Computed properties of La2TaNbSe8 (C2)

This crystal was built from LuNbO4 (C2/c) by replacing O by Se, then replacing 50% of the Nb by Ta in an ordered pattern, then replacing Lu by La.

The geometry is from r2SCAN (500 eV cutoff) under symmetry constraints. Values from the hybrid HSE06 and PBEsol follow a separate relaxation.

Computing times, on virtual CPUs of a shared AMD EPYC server
Method | k-points | One run
r2SCAN | 5×5×6 | 4.3 min on 2 CPUs
PBEsol | 5×5×6 | 2.9 min on 1 CPU
r2SCAN+SOC | 5×5×6 | 8.1 min on 8 CPUs
HSE06 | 5×5×6 | 2.7 min on 16 CPUs
One run is the wall time to compute the 12-atom cell from scratch, at fixed geometry with those k-points, plus any analysis of its bands, orbitals and charges, which differs between methods.

data_La2TaNbSe8
_symmetry_space_group_name_H-M 'C2'
_symmetry_Int_Tables_number 5
_cell_length_a 8.463
_cell_length_b 14.461
_cell_length_c 6.503
_cell_angle_alpha 90
_cell_angle_beta 125.77
_cell_angle_gamma 90
loop_
_atom_site_label
_atom_site_fract_x
_atom_site_fract_y
_atom_site_fract_z
Se1 0.3716 0.7928 0.1223
Se2 0.3699 0.2071 0.6189
Se3 0.2592 0.0357 0.0252
Se4 0.2385 0.4654 0.4761
Ta1 0 0.5833 0.5
Nb1 0 0.4153 0
La1 0 0.1288 0.5
La2 0 0.8706 0

La has 8 Se at 2.97 to 3.18 Å; Ta has 6 Se at 2.45 to 2.71 Å; Nb has 6 Se at 2.44 to 2.76 Å.

At 0 K, r2SCAN finds no imaginary vibration at the zone centre.

Property | Method and value
Band gap (eV) | r2SCAN gives 0.39, HSE06 gives 0.63, PBEsol gives 0.00
Formation energy (eV/atom) | r2SCAN gives −1.388, HSE06 gives −1.338, PBEsol gives −1.162
Volume per atom (Å³) | r2SCAN gives 26.90, HSE06 gives 26.69, PBEsol gives 25.74
Bulk modulus (GPa) | PBEsol gives 62
Harmonic-mean electron mass (m_e) | r2SCAN gives 0.465, HSE06 gives 0.413
Harmonic-mean hole mass (m_e) | r2SCAN gives 0.34, HSE06 gives 0.31

In r2SCAN the valence edge is mainly Se p; the conduction edge is mainly Nb d and Ta d.